ErPS4 (I41/amd)

This crystal was built from ErPO4 (I41/amd) by replacing O by S.

We optimised the atoms and lattice with plane-wave PBEsol in our DFT code, keeping the symmetry. For comparison we relaxed it with the machine-learned potential MACE-MPA-0.

Computing times, on virtual CPUs of a shared AMD EPYC server
Method | k-points | One run
PBEsol (our DFT code) | 6×6×6 | 88 s on 6 CPUs
HSE06 (our DFT code) | 6×6×6 | 3.9 min on 16 CPUs
HISS (our DFT code) | 3×3×3 | 5.1 min on 2 CPUs
MACE-MPA-0 | n/a | under 1 s on 1 CPU
One run is the wall time to compute the 12-atom cell from scratch, at fixed geometry with those k-points, plus any analysis of its bands, orbitals and charges, which differs between methods.

A machine-learned potential finds that this structure, once disturbed, distorts and gains at least 12 meV per atom. The formation energy's elemental references include orthorhombic P and the S8 molecule. PBEsol: Without U the 4f levels lie too near the Fermi level. The spins were started parallel, and another order may lie lower.

The crystal is tetragonal (I41/amd). Its primitive cell in POSCAR format:
ErPS4
1.0
-4.3694 4.3694 3.5642
4.3694 -4.3694 3.5642
4.3694 4.3694 -3.5642
S P Er
8 2 2
Direct
0.1342 0.3131 0.8211
0.6158 0.9369 0.6789
0.0631 0.742 0.6789
0.6869 0.508 0.8211
0.492 0.3131 0.1789
0.258 0.9369 0.3211
0.0631 0.3842 0.3211
0.6869 0.8658 0.1789
0.5 0.5 0
0.25 0.75 0.5
0.75 0.25 0.5
0 0 0

Er has 8 S at 2.72 to 2.84 Å; P has 4 S at 2.05 Å.

Method | Formation energy (eV/atom) | Spin moment per atom (μB) | Volume per atom (Å³) | Bulk modulus (GPa)
PBEsol | −0.889 | 0.49 | 22.68 | n/a
MACE-MPA-0 | −0.939 | n/a | 23.59 | 44

It has no band gap in PBEsol. OFR2 in the program VASP has no result, as it failed a test of convergence.

At 0 K, MACE-MPA-0 finds it unstable, with imaginary vibration at the zone centre (down to 34i cm⁻¹).